Relaxed structures: TaGaSeCl4

A uniaxial stress strained TaGaSeCl4 along [100]. Positive strain is tensile. Indices refer to the conventional cell of the ordered crystal (C2). The atoms and the rest of the lattice relaxed, so that the only stress is the imposed one.

TaGaSeCl4 (C2), relaxed in rev-vdW-DF2 (CP2K):
{"group": "C2", "cell": {"a": 11.055, "b": 5.723, "c": 6.535, "beta": 117.02}, "sites": [["Cl", "4c", 0.1255, 0.6072, 0.2967], ["Cl", "4c", 0.1949, 0.6322, 0.8369], ["Ga", "2a", 0, 0.0403, 0], ["Se", "2b", 0, 0.1223, 0.5], ["Ta", "2b", 0, 0.5278, 0.5]]}

TaGaSeCl4 (C2), -1% uniaxial strain along [100], relaxed in r2SCAN+rVV10 (our DFT code):
{"group": "C2", "cell": {"a": 10.871, "b": 5.679, "c": 6.53, "beta": 115.02}, "sites": [["Cl", "4c", 0.126, 0.6151, 0.2899], ["Cl", "4c", 0.1943, 0.6353, 0.8251], ["Ga", "2a", 0, 0.0114, 0], ["Se", "2b", 0, 0.1264, 0.5], ["Ta", "2b", 0, 0.5309, 0.5]]}

TaGaSeCl4 (C2), -1% uniaxial strain along [100], relaxed in rVV10 (our DFT code):
{"group": "C2", "cell": {"a": 10.892, "b": 5.808, "c": 6.563, "beta": 115.65}, "sites": [["Cl", "4c", 0.1259, 0.6103, 0.2889], ["Cl", "4c", 0.198, 0.6336, 0.8294], ["Ga", "2a", 0, 0.0282, 0], ["Se", "2b", 0, 0.1259, 0.5], ["Ta", "2b", 0, 0.5273, 0.5]]}

TaGaSeCl4 (C2), -2% uniaxial strain along [100], relaxed in r2SCAN+rVV10 (our DFT code):
{"group": "C2", "cell": {"a": 10.762, "b": 5.692, "c": 6.522, "beta": 114.24}, "sites": [["Cl", "4c", 0.1268, 0.6157, 0.2878], ["Cl", "4c", 0.1945, 0.6351, 0.8217], ["Ga", "2a", 0, 0.0102, 0], ["Se", "2b", 0, 0.127, 0.5], ["Ta", "2b", 0, 0.5306, 0.5]]}

TaGaSeCl4 (C2), -2% uniaxial strain along [100], relaxed in rVV10 (our DFT code):
{"group": "C2", "cell": {"a": 10.782, "b": 5.823, "c": 6.555, "beta": 114.79}, "sites": [["Cl", "4c", 0.1269, 0.6111, 0.287], ["Cl", "4c", 0.1979, 0.634, 0.8257], ["Ga", "2a", 0, 0.0248, 0], ["Se", "2b", 0, 0.1269, 0.5], ["Ta", "2b", 0, 0.5273, 0.5]]}

TaGaSeCl4 (C2), -3% uniaxial strain along [100], relaxed in r2SCAN+rVV10 (our DFT code):
{"group": "C2", "cell": {"a": 10.654, "b": 5.706, "c": 6.515, "beta": 113.37}, "sites": [["Cl", "4c", 0.1276, 0.6164, 0.2853], ["Cl", "4c", 0.1947, 0.6349, 0.8177], ["Ga", "2a", 0, 0.0085, 0], ["Se", "2b", 0, 0.1278, 0.5], ["Ta", "2b", 0, 0.5303, 0.5]]}

TaGaSeCl4 (C2), -3% uniaxial strain along [100], relaxed in rVV10 (our DFT code):
{"group": "C2", "cell": {"a": 10.673, "b": 5.841, "c": 6.548, "beta": 113.87}, "sites": [["Cl", "4c", 0.128, 0.6119, 0.2848], ["Cl", "4c", 0.1977, 0.6343, 0.8215], ["Ga", "2a", 0, 0.0214, 0], ["Se", "2b", 0, 0.1282, 0.5], ["Ta", "2b", 0, 0.5273, 0.5]]}

TaGaSeCl4 (C2), -3% uniaxial strain along [100], relaxed in rev-vdW-DF2 (CP2K):
{"group": "C2", "cell": {"a": 10.724, "b": 5.742, "c": 6.512, "beta": 114.51}, "sites": [["Cl", "4c", 0.1281, 0.6093, 0.2902], ["Cl", "4c", 0.1951, 0.6312, 0.8262], ["Ga", "2a", 0, 0.0382, 0], ["Se", "2b", 0, 0.123, 0.5], ["Ta", "2b", 0, 0.5271, 0.5]]}

TaGaSeCl4 (C2), -3% uniaxial strain along [100], other dimensions held, relaxed in r2SCAN+rVV10 (our DFT code):
{"group": "C2", "cell": {"a": 10.65, "b": 5.671, "c": 6.498, "beta": 115.09}, "sites": [["Cl", "4c", 0.1282, 0.614, 0.2896], ["Cl", "4c", 0.1977, 0.6353, 0.8275], ["Ga", "2a", 0, 0.0162, 0], ["Se", "2b", 0, 0.1247, 0.5], ["Ta", "2b", 0, 0.5297, 0.5]]}

TaGaSeCl4 (C2), -3% uniaxial strain along [100], other dimensions held, relaxed in rVV10 (our DFT code):
{"group": "C2", "cell": {"a": 10.671, "b": 5.793, "c": 6.533, "beta": 115.76}, "sites": [["Cl", "4c", 0.1295, 0.6093, 0.2906], ["Cl", "4c", 0.2003, 0.6364, 0.8328], ["Ga", "2a", 0, 0.0256, 0], ["Se", "2b", 0, 0.125, 0.5], ["Ta", "2b", 0, 0.5273, 0.5]]}
